Relaxed structures: LuS

Films of LuS with (10-10) faces were cut to different thicknesses. Each has the bulk's composition, and bare surfaces. The in-plane lattice was held at the bulk's, and all atoms relaxed.

LuS (P63/mmc), relaxed in PBEsol:
{"group": "P6_3/mmc", "cell": {"a": 3.605, "c": 6.789}, "sites": [["Lu", "2a", 0, 0, 0], ["S", "2c", "1/3", "2/3", 0.25]]}

The (10-10) surface of LuS (P63/mmc), 9.4 Å film, relaxed in PBEsol:
12
Lattice="3.6053 0 0 0 6.7894 0 0 0 21.349" pbc="T T F"
S 0 1.697 6.557
Lu 1.803 0.069 7.585
Lu 1.803 3.326 7.585
S 0 5.092 8.568
S 1.803 1.697 9.636
Lu 0 0 10.674
Lu 0 3.395 10.674
S 1.803 5.092 11.713
S 0 1.697 12.781
Lu 1.803 3.463 13.764
Lu 1.803 6.721 13.764
S 0 5.092 14.792

The (10-10) surface of LuS (P63/mmc), 12.5 Å film, relaxed in PBEsol:
16
Lattice="3.6053 0 0 0 6.7894 0 0 0 24.4798" pbc="T T F"
S 0 1.697 6.561
Lu 1.803 0.066 7.574
Lu 1.803 3.329 7.574
S 0 5.092 8.565
S 1.803 1.697 9.628
Lu 0 3.401 10.672
Lu 0 6.783 10.672
S 1.803 5.092 11.728
S 0 1.697 12.752
Lu 1.803 0.006 13.808
Lu 1.803 3.388 13.808
S 0 5.092 14.852
S 1.803 1.697 15.915
Lu 0 3.461 16.906
Lu 0 6.723 16.906
S 1.803 5.092 17.919

The (10-10) surface of LuS (P63/mmc), 15.7 Å film, relaxed in PBEsol:
20
Lattice="3.6053 0 0 0 6.7894 0 0 0 27.6107" pbc="T T F"
S 0 1.697 6.555
Lu 1.803 0.068 7.587
Lu 1.803 3.327 7.587
S 0 5.092 8.571
S 1.803 1.697 9.638
Lu 0 3.402 10.672
Lu 0 6.782 10.672
S 1.803 5.092 11.726
S 0 1.697 12.76
Lu 1.803 0 13.805
Lu 1.803 3.395 13.805
S 0 5.092 14.85
S 1.803 1.697 15.884
Lu 0 0.008 16.939
Lu 0 3.387 16.939
S 1.803 5.092 17.972
S 0 1.697 19.039
Lu 1.803 3.462 20.023
Lu 1.803 6.722 20.023
S 0 5.092 21.055

The (10-10) surface of LuS (P63/mmc), 18.8 Å film, relaxed in PBEsol:
24
Lattice="3.6053 0 0 0 6.7894 0 0 0 30.7415" pbc="T T F"
S 0 1.697 6.566
Lu 1.803 0.067 7.587
Lu 1.803 3.328 7.587
S 0 5.092 8.582
S 1.803 1.697 9.642
Lu 0 3.401 10.686
Lu 0 6.783 10.686
S 1.803 5.092 11.732
S 0 1.697 12.763
Lu 1.803 0 13.8
Lu 1.803 3.395 13.8
S 0 5.092 14.846
S 1.803 1.697 15.895
Lu 0 0 16.941
Lu 0 3.394 16.941
S 1.803 5.092 17.978
S 0 1.697 19.009
Lu 1.803 0.006 20.056
Lu 1.803 3.388 20.056
S 0 5.092 21.099
S 1.803 1.697 22.159
Lu 0 3.461 23.155
Lu 0 6.723 23.155
S 1.803 5.092 24.176
